Relaxed structures: LiF2H

One point defect at a time was put into LiF2H: H vacancy; Li vacancy; F vacancy. The perfect cell has 32 atoms. Its lattice was held, and the atoms relaxed.

LiF2H (R-3m), relaxed in r2SCAN (VASP):
{"group": "R-3m", "cell": {"a": 2.939, "c": 13.109}, "sites": [["F", "6c", 0, 0, 0.4133], ["H", "3b", 0, 0, 0.5], ["Li", "3a", 0, 0, 0]]}

A neutral H vacancy in LiF2H (R-3m), 32-atom cell, spin-polarized, relaxed in r2SCAN (VASP):
{"group": "R-3m", "cell": {"a": 5.878, "c": 26.219}, "sites": [["F", "6c", 0, 0, 0.0434], ["F", "6c", 0, 0, 0.4619], ["F", "18h", 0.0006, 0.5003, 0.4567], ["F", "18h", 0.0041, 0.5021, 0.0436], ["H", "3a", 0, 0, 0], ["H", "9d", 0, 0.5, 0.5], ["H", "9e", 0, 0.5, 0], ["Li", "6c", 0, 0, 0.2499], ["Li", "18h", 0.0035, 0.5018, 0.7517]]}

A neutral H vacancy in LiF2H (R-3m), 32-atom cell, spin-polarized, relaxed in PBEsol (Quantum ESPRESSO):
{"group": "R-3m", "cell": {"a": 5.972, "c": 26.314}, "sites": [["F", "6c", 0, 0, 0.0382], ["F", "6c", 0, 0, 0.4565], ["F", "18h", 0.0003, 0.5001, 0.9565], ["F", "18h", 0.0042, 0.5021, 0.5436], ["H", "3b", 0, 0, 0.5], ["H", "9d", 0, 0.5, 0.5], ["H", "9e", 0, 0.5, 0], ["Li", "6c", 0, 0, 0.2503], ["Li", "18h", 0.0038, 0.5019, 0.2517]]}

A neutral Li vacancy in LiF2H (R-3m), 32-atom cell, spin-polarized, relaxed in r2SCAN (VASP):
{"group": "R-3m", "cell": {"a": 5.878, "c": 26.219}, "sites": [["F", "6c", 0, 0, 0.2061], ["F", "6c", 0, 0, 0.2926], ["F", "18h", 0.0005, 0.5002, 0.7939], ["F", "18h", 0.0233, 0.5117, 0.2924], ["H", "6c", 0, 0, 0.25], ["H", "18h", 0.007, 0.5035, 0.2495], ["Li", "3b", 0, 0, 0.5], ["Li", "9d", 0, 0.5, 0.5], ["Li", "9e", 0, 0.5, 0]]}

A neutral Li vacancy in LiF2H (R-3m), 32-atom cell, spin-polarized, relaxed in PBEsol (Quantum ESPRESSO):
{"group": "R-3m", "cell": {"a": 5.972, "c": 26.314}, "sites": [["F", "6c", 0, 0, 0.2058], ["F", "6c", 0, 0, 0.2925], ["F", "18h", 0.0005, 0.5002, 0.7941], ["F", "18h", 0.0272, 0.5136, 0.2923], ["H", "6c", 0, 0, 0.2496], ["H", "18h", 0.009, 0.5045, 0.2495], ["Li", "3b", 0, 0, 0.5], ["Li", "9d", 0, 0.5, 0.5], ["Li", "9e", 0, 0.5, 0]]}

A neutral F vacancy in LiF2H (R-3m), 32-atom cell, spin-polarized, relaxed in r2SCAN (VASP):
{"group": "R3m", "cell": {"a": 5.878, "c": 26.219}, "sites": [["F", "3a", 0, 0, 0.2047], ["F", "3a", 0, 0, 0.7079], ["F", "3a", 0, 0, 0.795], ["F", "9b", 0.0049, 0.5024, 0.2056], ["F", "9b", 0.0051, 0.5025, 0.2924], ["F", "9b", 0.1682, 0.3365, 0.1236], ["F", "9b", 0.1705, 0.341, 0.0364], ["H", "3a", 0, 0, 0.2709], ["H", "3a", 0, 0, 0.7544], ["H", "9b", 0.007, 0.5035, 0.2481], ["H", "9b", 0.1693, 0.3387, 0.0819], ["Li", "3a", 0, 0, 0.4982], ["Li", "3a", 0, 0, 0.9976], ["Li", "9b", 0.1732, 0.3465, 0.836], ["Li", "9b", 0.1758, 0.3515, 0.3352]]}

A neutral F vacancy in LiF2H (R-3m), 32-atom cell, spin-polarized, relaxed in PBEsol (Quantum ESPRESSO):
{"group": "R3m", "cell": {"a": 5.972, "c": 26.314}, "sites": [["F", "3a", 0, 0, 0.2079], ["F", "3a", 0, 0, 0.295], ["F", "3a", 0, 0, 0.7051], ["F", "9b", 0.0044, 0.5022, 0.706], ["F", "9b", 0.0049, 0.5024, 0.793], ["F", "9b", 0.1684, 0.3367, 0.6241], ["F", "9b", 0.1709, 0.3418, 0.5369], ["H", "3a", 0, 0, 0.2534], ["H", "3a", 0, 0, 0.7654], ["H", "9b", 0.0065, 0.5032, 0.7488], ["H", "9b", 0.1697, 0.3394, 0.5817], ["Li", "3a", 0, 0, 0.4976], ["Li", "3a", 0, 0, 0.9985], ["Li", "9b", 0.1723, 0.3447, 0.3359], ["Li", "9b", 0.1752, 0.3504, 0.8349]]}
